Crystal record: Ag2HfTeO6 (R3)

The starting structure is a calculated one, made by putting other elements into a structure from the Materials Project or the Crystallography Open Database and relaxing it with the learned potential PET-OMat.

VASP relaxed the cell in HSE06, with PBE PAW potentials (O, Ag, Te_GW, Hf_pv), a 520 eV cutoff, Gaussian smearing of 0.02 eV, 25% exact exchange screened at 0.2 1/Å, and energies, forces and stresses corrected to twice the k-points along each axis by r2SCAN's change. A copy was also relaxed with r2SCAN (VASP) and the machine-learned potential SevenNet-l3i5.

Computing times, on virtual CPUs of a shared Intel Xeon server
Method | k-points | One run
HSE06 (VASP) | 3×3×3 | 8 min on 16 CPUs
r2SCAN (VASP) | 5×5×5 | 3.9 min on 1 CPU
MGGAC (VASP) | 5×5×5 | 3.5 min on 1 CPU
TPSS (VASP) | 5×5×5 | 4.4 min on 1 CPU
r2SCANh (VASP) | 3×3×3 | 5.2 min on 8 CPUs
SevenNet-l3i5 | n/a | under 1 s on 1 CPU
One run is the wall time to compute the 10-atom cell from scratch, at fixed geometry with those k-points, plus any analysis of its bands, orbitals and charges, which differs between methods. Semilocal runs correct the energies, forces and stresses of HSE06 (VASP) for a coarse k-mesh, and a single run's time leaves them out.

A machine-learned potential finds that this structure, once disturbed, distorts and gains at least 17 meV per atom. Spin-orbit coupling is left out of the properties listed below, though the crystal holds Te. Optical values are for the mean permittivity over polarisations, from direct transitions, broadened by 0.1 eV or more, and lack excitons, local fields and phonons. They have a k-mesh of their own (8×8×8), which can leave them a few per cent off. For HSE06 they come from its own bands, often on a coarser mesh. The onset of absorption is not the band gap. In tests on known crystals, it was typically 23% too low in PBEsol and 8% too low in r2SCAN, but 9% too high with the hybrid HSE06. The HSE06 k-mesh is coarse, which can put its gap about 0.05 eV off.

The crystal is trigonal (R3). Its primitive cell in fractional coordinates:
a, b, c = 6.348, 6.348, 6.348 Å; α, β, γ = 50.59°, 50.59°, 50.59°
O 0.1705 0.8313 0.404
O 0.8313 0.404 0.1705
O 0.404 0.1705 0.8313
O 0.9462 0.3202 0.5343
O 0.3202 0.5343 0.9462
O 0.5343 0.9462 0.3202
Ag 0.001 0.001 0.001
Ag 0.7303 0.7303 0.7303
Te 0.2045 0.2045 0.2045
Hf 0.5273 0.5273 0.5273

Band gap (eV): HSE06 gives 2.49, r2SCAN gives 1.13
Formation energy (eV/atom): HSE06 gives −1.543, r2SCAN gives −1.650
Volume per atom (Å³): HSE06 gives 14.07, r2SCAN gives 13.85, SevenNet-l3i5 gives 14.47
Onset of strong absorption (10 per μm), in eV: HSE06 gives 4.63, r2SCAN gives 3.17

In HSE06 the gap is indirect; the conduction edge is mainly Ag s, Te s and O s. PBEsol in the program VASP disagrees on the band gap, giving 0.47 eV.

At 0 K, SevenNet-l3i5 finds it unstable against strain.